Relaxed structures: Zr2C

In Zr2C, one C atom in 12 was replaced by F, S or Cl. All runs used one cell of 36 atoms, in which the atoms and the lattice relaxed.

Zr2C (C2/m), relaxed in r2SCAN:
{"group": "C2/m", "cell": {"a": 5.787, "b": 3.339, "c": 5.724, "beta": 109.81}, "sites": [["C", "2a", 0, 0, 0], ["Zr", "4i", 0.2446, 0.5, 0.2323]]}

Zr2C (C2/m), relaxed in PBEsol:
{"group": "C2/m", "cell": {"a": 5.724, "b": 3.302, "c": 5.661, "beta": 109.77}, "sites": [["C", "2a", 0, 0, 0], ["Zr", "4i", 0.2451, 0.5, 0.2345]]}

F substituting for C in Zr2C (C2/m), 1 in 12, relaxed in r2SCAN:
{"group": "C2/m", "cell": {"a": 14.415, "b": 10.01, "c": 10.919, "beta": 127.94}, "sites": [["C", "2d", 0, 0.5, 0.5], ["C", "4g", 0, 0.3318, 0], ["C", "4h", 0, 0.1658, 0.5], ["C", "4i", 0.2494, 0, 0.7498], ["C", "8j", 0.2492, 0.1662, 0.2493], ["F", "2a", 0, 0, 0], ["Zr", "4i", 0.0632, 0.5, 0.1796], ["Zr", "4i", 0.0641, 0, 0.6828], ["Zr", "4i", 0.1868, 0.5, 0.5691], ["Zr", "4i", 0.1953, 0, 0.0735], ["Zr", "8j", 0.0642, 0.334, 0.6807], ["Zr", "8j", 0.067, 0.1748, 0.1898], ["Zr", "8j", 0.1858, 0.3334, 0.0683], ["Zr", "8j", 0.1871, 0.1678, 0.5711]]}

F substituting for C in Zr2C (C2/m), 1 in 12, relaxed in PBEsol:
{"group": "C2/m", "cell": {"a": 14.265, "b": 9.904, "c": 10.799, "beta": 127.93}, "sites": [["C", "2d", 0, 0.5, 0.5], ["C", "4g", 0, 0.3323, 0], ["C", "4h", 0, 0.1659, 0.5], ["C", "4i", 0.2497, 0, 0.75], ["C", "8j", 0.2495, 0.1663, 0.2497], ["F", "2a", 0, 0, 0], ["Zr", "4i", 0.0633, 0.5, 0.1806], ["Zr", "4i", 0.064, 0, 0.6831], ["Zr", "4i", 0.1866, 0.5, 0.568], ["Zr", "4i", 0.195, 0, 0.073], ["Zr", "8j", 0.0641, 0.3337, 0.6815], ["Zr", "8j", 0.0669, 0.1745, 0.1896], ["Zr", "8j", 0.1862, 0.3335, 0.0678], ["Zr", "8j", 0.187, 0.1674, 0.57]]}

S substituting for C in Zr2C (C2/m), 1 in 12, relaxed in r2SCAN:
{"group": "C2/m", "cell": {"a": 14.48, "b": 10.082, "c": 10.947, "beta": 127.74}, "sites": [["C", "2d", 0, 0.5, 0.5], ["C", "4g", 0, 0.3346, 0], ["C", "4h", 0, 0.1648, 0.5], ["C", "4i", 0.2487, 0, 0.7492], ["C", "8j", 0.2484, 0.3324, 0.7476], ["S", "2a", 0, 0, 0], ["Zr", "4i", 0.0638, 0, 0.6817], ["Zr", "4i", 0.0642, 0.5, 0.1798], ["Zr", "4i", 0.1843, 0.5, 0.5664], ["Zr", "4i", 0.2008, 0, 0.0794], ["Zr", "8j", 0.0631, 0.3332, 0.6789], ["Zr", "8j", 0.0697, 0.1798, 0.1918], ["Zr", "8j", 0.1855, 0.166, 0.5704], ["Zr", "8j", 0.1872, 0.3347, 0.0699]]}

S substituting for C in Zr2C (C2/m), 1 in 12, relaxed in PBEsol:
{"group": "C2/m", "cell": {"a": 14.334, "b": 9.972, "c": 10.829, "beta": 127.77}, "sites": [["C", "2d", 0, 0.5, 0.5], ["C", "4g", 0, 0.3347, 0], ["C", "4h", 0, 0.165, 0.5], ["C", "4i", 0.2489, 0, 0.7497], ["C", "8j", 0.2483, 0.3324, 0.7476], ["S", "2a", 0, 0, 0], ["Zr", "4i", 0.0636, 0, 0.6824], ["Zr", "4i", 0.0642, 0.5, 0.1809], ["Zr", "4i", 0.1845, 0.5, 0.5659], ["Zr", "4i", 0.2004, 0, 0.0782], ["Zr", "8j", 0.063, 0.3331, 0.6796], ["Zr", "8j", 0.0694, 0.1793, 0.1923], ["Zr", "8j", 0.1855, 0.1658, 0.5695], ["Zr", "8j", 0.187, 0.3343, 0.0691]]}

Cl substituting for C in Zr2C (C2/m), 1 in 12, relaxed in r2SCAN:
{"group": "C2/m", "cell": {"a": 14.465, "b": 10.075, "c": 10.945, "beta": 127.75}, "sites": [["C", "2d", 0, 0.5, 0.5], ["C", "4g", 0, 0.3341, 0], ["C", "4h", 0, 0.1649, 0.5], ["C", "4i", 0.2487, 0, 0.7494], ["C", "8j", 0.2488, 0.3327, 0.7478], ["Cl", "2a", 0, 0, 0], ["Zr", "4i", 0.0638, 0, 0.6818], ["Zr", "4i", 0.0639, 0.5, 0.1795], ["Zr", "4i", 0.1846, 0.5, 0.5663], ["Zr", "4i", 0.2022, 0, 0.0797], ["Zr", "8j", 0.0633, 0.3334, 0.6791], ["Zr", "8j", 0.0699, 0.181, 0.1936], ["Zr", "8j", 0.1859, 0.1663, 0.5709], ["Zr", "8j", 0.1871, 0.3344, 0.0694]]}

Cl substituting for C in Zr2C (C2/m), 1 in 12, relaxed in PBEsol:
{"group": "C2/m", "cell": {"a": 14.326, "b": 9.964, "c": 10.821, "beta": 127.78}, "sites": [["C", "2d", 0, 0.5, 0.5], ["C", "4g", 0, 0.3343, 0], ["C", "4h", 0, 0.1651, 0.5], ["C", "4i", 0.2491, 0, 0.7499], ["C", "8j", 0.2486, 0.3326, 0.7478], ["Cl", "2a", 0, 0, 0], ["Zr", "4i", 0.0637, 0, 0.6825], ["Zr", "4i", 0.0641, 0.5, 0.1808], ["Zr", "4i", 0.1846, 0.5, 0.5656], ["Zr", "4i", 0.2011, 0, 0.0783], ["Zr", "8j", 0.0632, 0.3332, 0.6801], ["Zr", "8j", 0.0698, 0.1801, 0.1936], ["Zr", "8j", 0.1857, 0.166, 0.5697], ["Zr", "8j", 0.1869, 0.3342, 0.0685]]}
